Relaxed structures: SrAu2Zn2

Films of SrAu2Zn2 with (100) faces were cut to different thicknesses. Each has the bulk's composition, and bare surfaces. The in-plane lattice was held at the bulk's, and all atoms relaxed.

The (100) surface of SrAu2Zn2 (P4/nmm), 4.5 Å film, relaxed in r2SCAN (VASP):
10
Lattice="4.5246 0 0 0 10.4011 0 0 0 15.2514" pbc="T T F"
Zn 0 1.207 6.274
Au 2.262 10.37 6.493
Au 0 3.749 6.603
Zn 2.262 5.059 6.62
Sr 0 8.008 6.722
Sr 2.262 2.393 8.529
Zn 0 5.342 8.632
Au 2.262 6.652 8.649
Au 0 0.031 8.758
Zn 2.262 9.194 8.978

The (100) surface of SrAu2Zn2 (P4/nmm), 4.5 Å film, relaxed in PBEsol (GPAW):
10
Lattice="4.4783 0 0 0 10.4071 0 0 0 15.2514" pbc="T T F"
Zn 0 1.206 6.245
Au 0 3.734 6.594
Au 2.239 10.362 6.554
Zn 2.239 5.055 6.653
Sr 0 8.011 6.754
Sr 2.239 2.396 8.497
Zn 0 5.352 8.599
Au 0 0.045 8.698
Au 2.239 6.673 8.658
Zn 2.239 9.201 9.006

The (100) surface of SrAu2Zn2 (P4/nmm), 6.8 Å film, relaxed in r2SCAN (VASP):
15
Lattice="4.5246 0 0 0 10.4011 0 0 0 17.5028" pbc="T T F"
Zn 0 1.256 6.3
Au 2.262 0.067 6.537
Au 0 3.797 6.647
Sr 0 7.938 6.621
Zn 2.262 5.079 6.672
Sr 2.262 2.47 8.751
Zn 0 5.309 8.751
Au 2.262 6.643 8.751
Zn 2.262 9.144 8.751
Au 0 10.371 8.751
Zn 2.262 5.079 10.831
Au 0 3.797 10.856
Sr 0 7.938 10.882
Au 2.262 0.067 10.966
Zn 0 1.256 11.203

The (100) surface of SrAu2Zn2 (P4/nmm), 6.8 Å film, relaxed in PBEsol (GPAW):
15
Lattice="4.4783 0 0 0 10.4071 0 0 0 17.5028" pbc="T T F"
Zn 0 1.268 6.331
Au 2.239 0.067 6.575
Au 0 3.794 6.651
Zn 2.239 5.073 6.697
Sr 0 7.95 6.663
Sr 2.239 2.48 8.751
Zn 0 5.299 8.751
Au 2.239 6.646 8.751
Zn 2.239 9.132 8.751
Au 0 10.395 8.751
Zn 2.239 5.073 10.805
Sr 0 7.95 10.84
Au 2.239 0.067 10.927
Au 0 3.794 10.852
Zn 0 1.268 11.172

The (100) surface of SrAu2Zn2 (P4/nmm), 9.0 Å film, relaxed in r2SCAN (VASP):
20
Lattice="4.5246 0 0 0 10.4011 0 0 0 19.7543" pbc="T T F"
Zn 0 1.293 6.352
Au 2.262 0.053 6.537
Zn 2.262 5.124 6.563
Sr 0 7.907 6.61
Au 0 3.849 6.697
Sr 2.262 2.519 8.74
Au 2.262 6.597 8.705
Zn 2.262 9.112 8.741
Au 0 10.375 8.764
Zn 0 5.256 8.884
Zn 2.262 5.145 10.87
Au 2.262 0.027 10.99
Zn 0 1.289 11.013
Au 0 3.804 11.049
Sr 0 7.883 11.014
Sr 2.262 2.494 13.144
Au 2.262 6.552 13.057
Zn 0 5.277 13.191
Au 0 10.348 13.217
Zn 2.262 9.108 13.402

The (100) surface of SrAu2Zn2 (P4/nmm), 9.0 Å film, relaxed in PBEsol (GPAW):
20
Lattice="4.4783 0 0 0 10.4071 0 0 0 19.7543" pbc="T T F"
Zn 0 1.301 6.342
Au 2.239 0.059 6.63
Zn 2.239 5.111 6.612
Au 0 3.838 6.683
Sr 0 7.9 6.673
Sr 2.239 2.531 8.747
Au 2.239 6.602 8.728
Au 0 10.385 8.708
Zn 2.239 9.109 8.823
Zn 0 5.244 8.865
Zn 0 1.298 10.932
Zn 2.239 5.163 10.889
Au 2.239 0.022 11.046
Au 0 3.805 11.027
Sr 0 7.876 11.008
Sr 2.239 2.507 13.081
Zn 0 5.296 13.142
Au 2.239 6.569 13.071
Au 0 10.348 13.124
Zn 2.239 9.106 13.412
